Relaxed structures: PtPd4InGe

In PtPd4InGe, one Pt atom in 4 was replaced by Al, Co or Ag. All runs used one cell of 28 atoms, in which the atoms and the lattice relaxed.

PtPd4InGe (P4/mmm), relaxed in r2SCAN+rVV10:
{"group": "P4/mmm", "cell": {"a": 3.996, "c": 6.995}, "sites": [["Ge", "1b", 0, 0, 0.5], ["In", "1c", 0.5, 0.5, 0], ["Pd", "4i", 0, 0.5, 0.2888], ["Pt", "1a", 0, 0, 0]]}

PtPd4InGe (P4/mmm), relaxed in HSE06:
{"group": "P4/mmm", "cell": {"a": 4.011, "c": 7.017}, "sites": [["Ge", "1b", 0, 0, 0.5], ["In", "1c", 0.5, 0.5, 0], ["Pd", "4i", 0, 0.5, 0.2898], ["Pt", "1a", 0, 0, 0]]}

PtPd4InGe (P4/mmm), relaxed in HSE12:
{"group": "P4/mmm", "cell": {"a": 4.004, "c": 7.012}, "sites": [["Ge", "1b", 0, 0, 0.5], ["In", "1c", 0.5, 0.5, 0], ["Pd", "4i", 0, 0.5, 0.2901], ["Pt", "1a", 0, 0, 0]]}

Al substituting for Pt in PtPd4InGe (P4/mmm), 1 in 4, relaxed in r2SCAN:
{"group": "I4/mmm", "cell": {"a": 8.092, "c": 13.827}, "sites": [["Al", "2a", 0, 0, 0], ["Ge", "4d", 0, 0.5, 0.25], ["Ge", "4e", 0, 0, 0.248], ["In", "8h", 0.2397, 0.2397, 0.5], ["Pd", "16n", 0, 0.2451, 0.1365], ["Pd", "16n", 0, 0.2514, 0.352], ["Pt", "2b", 0, 0, 0.5], ["Pt", "4c", 0, 0.5, 0]]}

Al substituting for Pt in PtPd4InGe (P4/mmm), 1 in 4, relaxed in PBEsol:
{"group": "I4/mmm", "cell": {"a": 8.046, "c": 13.729}, "sites": [["Al", "2a", 0, 0, 0], ["Ge", "4d", 0, 0.5, 0.25], ["Ge", "4e", 0, 0, 0.2481], ["In", "8h", 0.2402, 0.2402, 0.5], ["Pd", "16n", 0, 0.2458, 0.137], ["Pd", "16n", 0, 0.2511, 0.3525], ["Pt", "2b", 0, 0, 0.5], ["Pt", "4c", 0, 0.5, 0]]}

Al substituting for Pt in PtPd4InGe (P4/mmm), 1 in 4, relaxed in r2SCAN+rVV10:
{"group": "I4/mmm", "cell": {"a": 8.057, "c": 13.771}, "sites": [["Al", "2a", 0, 0, 0], ["Ge", "4d", 0, 0.5, 0.25], ["Ge", "4e", 0, 0, 0.2481], ["In", "8h", 0.2399, 0.2399, 0.5], ["Pd", "16n", 0, 0.2454, 0.1367], ["Pd", "16n", 0, 0.2513, 0.3522], ["Pt", "2b", 0, 0, 0.5], ["Pt", "4c", 0, 0.5, 0]]}

Co substituting for Pt in PtPd4InGe (P4/mmm), 1 in 4, spin-polarized, relaxed in r2SCAN:
{"group": "I4/mmm", "cell": {"a": 8.047, "c": 13.918}, "sites": [["Co", "2a", 0, 0, 0], ["Ge", "4d", 0, 0.5, 0.25], ["Ge", "4e", 0, 0, 0.2476], ["In", "8h", 0.2465, 0.2465, 0.5], ["Pd", "16n", 0, 0.2481, 0.1403], ["Pd", "16n", 0, 0.25, 0.3537], ["Pt", "2b", 0, 0, 0.5], ["Pt", "4c", 0, 0.5, 0]]}

Co substituting for Pt in PtPd4InGe (P4/mmm), 1 in 4, spin-polarized, relaxed in PBEsol:
{"group": "I4/mmm", "cell": {"a": 7.998, "c": 13.804}, "sites": [["Co", "2a", 0, 0, 0], ["Ge", "4d", 0, 0.5, 0.25], ["Ge", "4e", 0, 0, 0.2483], ["In", "8h", 0.248, 0.248, 0.5], ["Pd", "16n", 0, 0.2477, 0.1404], ["Pd", "16n", 0, 0.2502, 0.3543], ["Pt", "2b", 0, 0, 0.5], ["Pt", "4c", 0, 0.5, 0]]}

Co substituting for Pt in PtPd4InGe (P4/mmm), 1 in 4, spin-polarized, relaxed in r2SCAN+rVV10:
{"group": "I4/mmm", "cell": {"a": 8.013, "c": 13.86}, "sites": [["Co", "2a", 0, 0, 0], ["Ge", "4d", 0, 0.5, 0.25], ["Ge", "4e", 0, 0, 0.2477], ["In", "8h", 0.2467, 0.2467, 0.5], ["Pd", "16n", 0, 0.2481, 0.1403], ["Pd", "16n", 0, 0.2501, 0.3538], ["Pt", "2b", 0, 0, 0.5], ["Pt", "4c", 0, 0.5, 0]]}

Ag substituting for Pt in PtPd4InGe (P4/mmm), 1 in 4, relaxed in r2SCAN:
{"group": "I4/mmm", "cell": {"a": 8.057, "c": 14.001}, "sites": [["Ag", "2a", 0, 0, 0], ["Ge", "4d", 0, 0.5, 0.25], ["Ge", "4e", 0, 0, 0.2474], ["In", "8h", 0.2447, 0.2447, 0.5], ["Pd", "16n", 0, 0.2493, 0.354], ["Pd", "16n", 0, 0.2511, 0.1425], ["Pt", "2b", 0, 0, 0.5], ["Pt", "4c", 0, 0.5, 0]]}

Ag substituting for Pt in PtPd4InGe (P4/mmm), 1 in 4, relaxed in PBEsol:
{"group": "I4/mmm", "cell": {"a": 8.011, "c": 13.887}, "sites": [["Ag", "2a", 0, 0, 0], ["Ge", "4d", 0, 0.5, 0.25], ["Ge", "4e", 0, 0, 0.2478], ["In", "8h", 0.2456, 0.2456, 0.5], ["Pd", "16n", 0, 0.2494, 0.3545], ["Pd", "16n", 0, 0.2511, 0.1426], ["Pt", "2b", 0, 0, 0.5], ["Pt", "4c", 0, 0.5, 0]]}

Ag substituting for Pt in PtPd4InGe (P4/mmm), 1 in 4, relaxed in r2SCAN+rVV10:
{"group": "I4/mmm", "cell": {"a": 8.022, "c": 13.941}, "sites": [["Ag", "2a", 0, 0, 0], ["Ge", "4d", 0, 0.5, 0.25], ["Ge", "4e", 0, 0, 0.2475], ["In", "8h", 0.245, 0.245, 0.5], ["Pd", "16n", 0, 0.2494, 0.3541], ["Pd", "16n", 0, 0.2511, 0.1425], ["Pt", "2b", 0, 0, 0.5], ["Pt", "4c", 0, 0.5, 0]]}

Ag substituting for Pt in PtPd4InGe (P4/mmm), 1 in 4, relaxed in HSE06:
{"group": "I4/mmm", "cell": {"a": 8.053, "c": 13.994}, "sites": [["Ag", "2a", 0, 0, 0], ["Ge", "4d", 0, 0.5, 0.25], ["Ge", "4e", 0, 0, 0.2477], ["In", "8h", 0.2441, 0.2441, 0.5], ["Pd", "16n", 0, 0.2495, 0.3535], ["Pd", "16n", 0, 0.251, 0.143], ["Pt", "2b", 0, 0, 0.5], ["Pt", "4c", 0, 0.5, 0]]}

Ag substituting for Pt in PtPd4InGe (P4/mmm), 1 in 4, relaxed in HSE12:
{"group": "I4/mmm", "cell": {"a": 8.041, "c": 13.979}, "sites": [["Ag", "2a", 0, 0, 0], ["Ge", "4d", 0, 0.5, 0.25], ["Ge", "4e", 0, 0, 0.2478], ["In", "8h", 0.2438, 0.2438, 0.5], ["Pd", "16n", 0, 0.2495, 0.3533], ["Pd", "16n", 0, 0.2509, 0.1431], ["Pt", "2b", 0, 0, 0.5], ["Pt", "4c", 0, 0.5, 0]]}
